Ti5Fe4Ni (P4/mmm)

This crystal was derived from Ti5Fe4Rh (P4/mmm) by replacing Rh by Ni.

r2SCAN: meta-GGA DFT, gave the structure
HSE06: hybrid DFT, relaxed for itself
PBEsol: plane-wave DFT, relaxed for itself

Computing times, on virtual CPUs of a shared AMD EPYC server
Method | k-points | One run
r2SCAN | 10×10×2 | 52 s on 1 CPU
PBEsol | 10×10×2 | 34 s on 1 CPU
r2SCAN+rVV10 | 10×10×2 | 36 s on 1 CPU
HSE06 | 10×10×2 | 90 s on 4 CPUs
HSEsol | 10×10×2 | 78 s on 4 CPUs
PBEsol+DMFT (w2dynamics) | 12×12×2 | not given
One run is the wall time to compute the 10-atom cell from scratch, at fixed geometry with those k-points, plus any analysis of its bands, orbitals and charges, which differs between methods. DMFT's k-points and times are for primitive cells, which can have fewer atoms, and one run covers its bands and all the iterations of its loop.

The properties listed below are for a state with no moment on Fe or Ni. HSE06 tends to make a metal's bands too wide and its moments too large, so a GGA is often nearer to measurement. The density of states is a broadened average over interpolated bands, and can be 20% or more from the value at the Fermi level itself.

Formation energy (eV/atom): r2SCAN gives −0.241, HSE06 gives −0.045, PBEsol gives −0.443
Volume per atom (Å³): r2SCAN gives 12.80, HSE06 gives 12.75, PBEsol gives 12.54
Bulk modulus (GPa): r2SCAN gives 199, PBEsol gives 202
Density of states at E_F (states/eV per atom): r2SCAN gives 0.67, HSE06 gives 0.41, PBEsol gives 0.73
Shear modulus (GPa): r2SCAN gives 91, PBEsol gives 77
Debye temperature from elasticity (K): r2SCAN gives 520, PBEsol gives 481

It has no band gap in r2SCAN, and the states at the Fermi level are mainly Ti d and Fe d. It has none in HSE06 or HSEsol either. The machine-learned potential SevenNet-0 disagrees on the shear modulus, giving 26 GPa. Dynamical mean-field theory (PBEsol+DMFT in w2dynamics; U = 6.6 eV and J = 0.82 eV on Fe d; U = 8.5 eV and J = 0.93 eV on Ni d; U = 3.7 eV and J = 0.57 eV on Ti d) describes the paramagnet at 600 K. Such results depend on U and J. The paramagnet is a Fermi liquid. It has a mass enhancement of 1.3 and no large unscreened d moment.

A sample of this composition has been made, with a cell that fits Pm-3m (Pericoli et al., 2025).

At 0 K, PBEsol finds no imaginary vibration at the zone centre.

The crystal is tetragonal (P4/mmm). Its primitive cell in POSCAR format:
Ti5Fe4Ni
1.0
2.9469 0 0
0 2.9469 0
0 0 14.7369
Ti Fe Ni
5 4 1
Direct
0 0 0
0 0 0.1989
0 0 0.8011
0 0 0.3977
0 0 0.6023
0.5 0.5 0.0997
0.5 0.5 0.9003
0.5 0.5 0.2994
0.5 0.5 0.7006
0.5 0.5 0.5